Relaxed structures: MgGa2SiN4

Films of MgGa2SiN4 with (100) faces were cut to different thicknesses. Each has the bulk's composition, and bare surfaces. Indices refer to the conventional cell of the ordered crystal (I-42m). The in-plane lattice was held at the bulk's, and all atoms relaxed.

The (100) surface of MgGa2SiN4 (I-42m), 4.5 Å film, relaxed in r2SCAN:
16
Lattice="8.505 0 0 0 4.5381 0 0 0 17.2856" pbc="T T F"
N 7.236 1.486 6.584
N 1.269 3.052 6.584
Mg 4.252 2.269 7.28
Si 0 2.269 7.401
Ga 6.675 0.218 7.716
Ga 1.83 4.321 7.716
N 0.914 1.234 8.632
N 7.591 3.304 8.632
N 5.167 1.035 8.654
N 3.338 3.503 8.654
Ga 2.423 2.052 9.569
Ga 6.082 2.487 9.569
Si 4.252 0 9.884
Mg 0 0 10.006
N 2.984 0.783 10.702
N 5.521 3.755 10.702

The (100) surface of MgGa2SiN4 (I-42m), 4.5 Å film, relaxed in PBEsol:
16
Lattice="8.4986 0 0 0 4.5451 0 0 0 17.2856" pbc="T T F"
N 7.217 1.493 6.578
N 1.282 3.052 6.578
Mg 4.249 2.273 7.271
Si 0 2.273 7.4
Ga 6.668 0.215 7.719
Ga 1.83 4.33 7.719
N 0.911 1.238 8.63
N 7.588 3.307 8.63
N 5.16 1.035 8.656
N 3.338 3.51 8.656
Ga 2.419 2.058 9.567
Ga 6.079 2.487 9.567
Si 4.249 0 9.885
Mg 0 0 10.015
N 2.967 0.78 10.708
N 5.531 3.766 10.708

The (100) surface of MgGa2SiN4 (I-42m), 6.8 Å film, relaxed in r2SCAN:
24
Lattice="8.505 0 0 0 4.5381 0 0 0 19.5582" pbc="T T F"
N 7.288 1.426 6.525
N 1.217 3.113 6.525
Si 0 2.269 7.352
Mg 4.252 2.269 7.508
Ga 6.674 0.176 7.621
Ga 1.831 4.362 7.621
N 1.033 1.255 8.543
N 7.472 3.283 8.543
N 5.234 0.992 8.735
N 3.271 3.547 8.735
Mg 0 0 9.779
Si 4.252 0 9.779
Ga 2.123 2.269 9.779
Ga 6.382 2.269 9.779
N 3.271 0.992 10.823
N 5.234 3.547 10.823
N 7.472 1.255 11.015
N 1.033 3.283 11.015
Ga 1.831 0.176 11.937
Ga 6.674 4.362 11.937
Mg 4.252 2.269 12.051
Si 0 2.269 12.206
N 1.217 1.426 13.033
N 7.288 3.113 13.033

The (100) surface of MgGa2SiN4 (I-42m), 6.8 Å film, relaxed in PBEsol:
24
Lattice="8.4986 0 0 0 4.5451 0 0 0 19.5582" pbc="T T F"
N 7.282 1.422 6.515
N 1.216 3.123 6.515
Si 0 2.273 7.356
Mg 4.249 2.273 7.493
Ga 6.659 0.17 7.618
Ga 1.839 4.375 7.618
N 1.033 1.264 8.539
N 7.466 3.281 8.539
N 5.233 0.995 8.733
N 3.266 3.55 8.733
Mg 0 0 9.779
Si 4.249 0 9.779
Ga 2.127 2.273 9.779
Ga 6.372 2.273 9.779
N 3.266 0.995 10.825
N 5.233 3.55 10.825
N 7.466 1.264 11.019
N 1.033 3.281 11.019
Ga 1.839 0.17 11.94
Ga 6.659 4.375 11.94
Mg 4.249 2.273 12.065
Si 0 2.273 12.202
N 1.216 1.422 13.043
N 7.282 3.123 13.043

The (100) surface of MgGa2SiN4 (I-42m), 9.1 Å film, relaxed in r2SCAN:
32
Lattice="8.505 0 0 0 4.5381 0 0 0 21.8308" pbc="T T F"
N 7.253 1.462 6.535
N 1.252 3.076 6.535
Si 0 2.269 7.352
Mg 4.252 2.269 7.479
Ga 6.689 0.189 7.636
Ga 1.816 4.349 7.636
N 0.985 1.231 8.551
N 7.52 3.307 8.551
N 5.231 1.008 8.733
N 3.274 3.53 8.733
Ga 2.113 2.233 9.745
Ga 6.392 2.305 9.745
Si 4.252 0 9.772
Mg 0 0 9.874
N 3.199 0.976 10.772
N 5.306 3.562 10.772
N 7.452 1.293 11.059
N 1.053 3.245 11.059
Mg 4.252 2.269 11.956
Ga 6.366 0.036 12.086
Si 0 2.269 12.058
Ga 2.139 4.502 12.086
N 0.979 1.261 13.097
N 7.526 3.277 13.097
N 5.237 1.038 13.28
N 3.268 3.5 13.28
Ga 2.437 2.08 14.195
Ga 6.068 2.458 14.195
Mg 0 0 14.352
Si 4.252 0 14.479
N 3 0.807 15.295
N 5.505 3.731 15.295

The (100) surface of MgGa2SiN4 (I-42m), 9.1 Å film, relaxed in PBEsol:
32
Lattice="8.4986 0 0 0 4.5451 0 0 0 21.8308" pbc="T T F"
N 7.238 1.465 6.523
N 1.261 3.08 6.523
Si 0 2.273 7.349
Mg 4.249 2.273 7.465
Ga 6.683 0.188 7.635
Ga 1.815 4.357 7.635
N 0.981 1.235 8.547
N 7.518 3.31 8.547
N 5.229 1.011 8.729
N 3.27 3.534 8.729
Ga 2.113 2.238 9.741
Ga 6.386 2.307 9.741
Si 4.249 0 9.772
Mg 0 0 9.876
N 3.192 0.978 10.773
N 5.307 3.567 10.773
N 7.441 1.295 11.058
N 1.057 3.25 11.058
Mg 4.249 2.273 11.955
Ga 6.362 0.034 12.09
Si 0 2.273 12.059
Ga 2.136 4.511 12.09
N 0.98 1.262 13.102
N 7.519 3.283 13.102
N 5.23 1.037 13.284
N 3.268 3.508 13.284
Ga 2.434 2.084 14.196
Ga 6.064 2.461 14.196
Mg 0 0 14.366
Si 4.249 0 14.482
N 2.989 0.807 15.308
N 5.51 3.738 15.308

The (100) surface of MgGa2SiN4 (I-42m), 11.4 Å film, relaxed in r2SCAN:
40
Lattice="8.505 0 0 0 4.5381 0 0 0 24.1034" pbc="T T F"
N 7.263 1.454 6.536
N 1.242 3.084 6.536
Si 0 2.269 7.357
Mg 4.252 2.269 7.487
Ga 6.69 0.184 7.633
Ga 1.815 4.355 7.633
N 0.995 1.237 8.556
N 7.51 3.301 8.556
N 5.236 0.999 8.731
N 3.269 3.539 8.731
Si 4.252 0 9.77
Ga 2.123 2.242 9.753
Ga 6.382 2.296 9.753
Mg 0 0 9.861
N 3.232 0.999 10.777
N 5.273 3.539 10.777
N 7.454 1.276 11.056
N 1.051 3.262 11.056
Ga 2.145 0 12.052
Ga 6.36 0 12.052
Si 0 2.269 12.052
Mg 4.252 2.269 12.052
N 1.051 1.276 13.048
N 7.454 3.262 13.048
N 5.273 0.999 13.326
N 3.232 3.539 13.326
Mg 0 0 14.243
Si 4.252 0 14.333
Ga 6.382 2.242 14.35
Ga 2.123 2.296 14.35
N 3.269 0.999 15.372
N 5.236 3.539 15.372
N 7.51 1.237 15.547
N 0.995 3.301 15.547
Ga 1.815 0.184 16.47
Ga 6.69 4.355 16.47
Mg 4.252 2.269 16.616
Si 0 2.269 16.746
N 1.242 1.454 17.568
N 7.263 3.084 17.568

The (100) surface of MgGa2SiN4 (I-42m), 11.4 Å film, relaxed in PBEsol:
40
Lattice="8.4986 0 0 0 4.5451 0 0 0 24.1034" pbc="T T F"
N 7.25 1.456 6.52
N 1.249 3.089 6.52
Si 0 2.273 7.352
Mg 4.249 2.273 7.473
Ga 6.684 0.182 7.629
Ga 1.815 4.363 7.629
N 0.992 1.243 8.55
N 7.507 3.302 8.55
N 5.235 1.002 8.725
N 3.264 3.543 8.725
Ga 2.123 2.247 9.748
Ga 6.376 2.298 9.748
Si 4.249 0 9.768
Mg 0 0 9.858
N 3.227 1.002 10.777
N 5.271 3.543 10.777
N 7.445 1.278 11.053
N 1.053 3.267 11.053
Ga 2.143 0 12.052
Ga 6.355 0 12.052
Si 0 2.273 12.052
Mg 4.249 2.273 12.052
N 1.053 1.278 13.05
N 7.445 3.267 13.05
N 5.271 1.002 13.327
N 3.227 3.543 13.327
Mg 0 0 14.245
Si 4.249 0 14.336
Ga 6.376 2.247 14.355
Ga 2.123 2.298 14.355
N 3.264 1.002 15.378
N 5.235 3.543 15.378
N 7.507 1.243 15.554
N 0.992 3.302 15.554
Ga 1.815 0.182 16.474
Ga 6.684 4.363 16.474
Mg 4.249 2.273 16.63
Si 0 2.273 16.751
N 1.249 1.456 17.583
N 7.25 3.089 17.583
